Computed properties of Ti2RuAl5 (Cmmm)

This crystal was derived from Ti2PtAl5 (Cmmm; itself made from TiAl3 by substitution) by replacing Pt by Ru.

How was it computed?
r2SCAN: meta-GGA DFT (our DFT code), gave the structure
HSE06: hybrid DFT (our DFT code), at the r2SCAN geometry
PBEsol: plane-wave DFT (our DFT code), relaxed for itself
PET-MAD-S 1.6: machine-learned potential, relaxed for itself

Computing times, on virtual CPUs of a shared AMD EPYC server
Method | k-points | One run
r2SCAN (our DFT code) | 7×7×9 | 43 s on 1 CPU
PBEsol (our DFT code) | 7×7×9 | 29 s on 1 CPU
mBEEF (VASP) | 7×7×9 | not given
MS2 (VASP) | 7×7×9 | not given
HSE06 (our DFT code) | 6×6×7 | 34 s on 4 CPUs
PET-MAD-S 1.6 | n/a | under 1 s on 1 CPU
One run is the wall time to compute the 8-atom cell from scratch, at fixed geometry with those k-points, plus any analysis of its bands, orbitals and charges, which differs between methods.

HSE06 tends to make a metal's bands too wide and its moments too large, so a GGA is often nearer to measurement. The density of states is a broadened average over interpolated bands, and can be 20% or more from the value at the Fermi level itself.

Where are the atoms?
Orthorhombic, Cmmm (No. 65), with a = 7.877 Å, b = 7.890 Å, c = 3.874 Å
Al 4f (1/4, 1/4, 1/2), 4i (0, 0.236, 0), 2c (0, 1/2, 1/2)
Ti 4g (0.256, 0, 0)
Ru 2d (0, 0, 1/2)

What does the calculation predict?
Formation energy (eV/atom): r2SCAN gives −0.511, PBEsol gives −0.465, PET-MAD-S 1.6 gives −0.496
Volume per atom (Å³): r2SCAN gives 15.05, PBEsol gives 14.91, PET-MAD-S 1.6 gives 15.01
Bulk modulus (GPa): PBEsol gives 136, PET-MAD-S 1.6 gives 121
Density of states at E_F (states/eV per atom): r2SCAN gives 0.61, HSE06 gives 0.49, PBEsol gives 0.64
Shear modulus (GPa): PBEsol gives 77, PET-MAD-S 1.6 gives 74
Debye temperature from elasticity (K): PBEsol gives 547, PET-MAD-S 1.6 gives 539

It has no band gap in r2SCAN, and the states at the Fermi level are mainly Ti d and Ru d. It has none in HSE06 either.

What is known of its stability?
At 0 K, PET-MAD-S 1.6 finds it unstable, with imaginary vibration in a supercell of 64 atoms (down to 35i cm⁻¹).